Relaxed structures: Pb2ZrTiO6

A uniaxial stress strained Pb2ZrTiO6 along [0001]. Positive strain is tensile. The atoms and the rest of the lattice relaxed, so that the only stress is the imposed one.

Pb2ZrTiO6 (R3m), -1% uniaxial strain along [0001], relaxed in PBEsol (VASP):
{"group": "R3m", "cell": {"a": 5.72, "c": 14.026}, "sites": [["O", "9b", 0.0005, 0.5003, 0.7551], ["O", "9b", 0.0209, 0.5104, 0.2501], ["Pb", "3a", 0, 0, 0.222], ["Pb", "3a", 0, 0, 0.7197], ["Ti", "3a", 0, 0, 0.4873], ["Zr", "3a", 0, 0, 0.9874]]}

Pb2ZrTiO6 (R3m), -2% uniaxial strain along [0001], relaxed in PBEsol (VASP):
{"group": "R3m", "cell": {"a": 5.734, "c": 13.884}, "sites": [["O", "9b", 0.1669, 0.3338, 0.5787], ["O", "9b", 0.1773, 0.3547, 0.0834], ["Pb", "3a", 0, 0, 0.2794], ["Pb", "3a", 0, 0, 0.7767], ["Ti", "3a", 0, 0, 0.5129], ["Zr", "3a", 0, 0, 0.0128]]}

Pb2ZrTiO6 (R3m), -3% uniaxial strain along [0001], relaxed in PBEsol (VASP):
{"group": "R3m", "cell": {"a": 5.749, "c": 13.742}, "sites": [["O", "9b", 0.1668, 0.3336, 0.5791], ["O", "9b", 0.1776, 0.3551, 0.0835], ["Pb", "3a", 0, 0, 0.2785], ["Pb", "3a", 0, 0, 0.7754], ["Ti", "3a", 0, 0, 0.5131], ["Zr", "3a", 0, 0, 0.013]]}

Pb2ZrTiO6 (R3m), -3% uniaxial strain along [0001], other dimensions held, relaxed in PBEsol (VASP):
{"group": "R3m", "cell": {"a": 5.707, "c": 13.742}, "sites": [["O", "9b", 0.167, 0.334, 0.5794], ["O", "9b", 0.1776, 0.3553, 0.084], ["Pb", "3a", 0, 0, 0.2773], ["Pb", "3a", 0, 0, 0.7747], ["Ti", "3a", 0, 0, 0.5127], ["Zr", "3a", 0, 0, 0.0128]]}
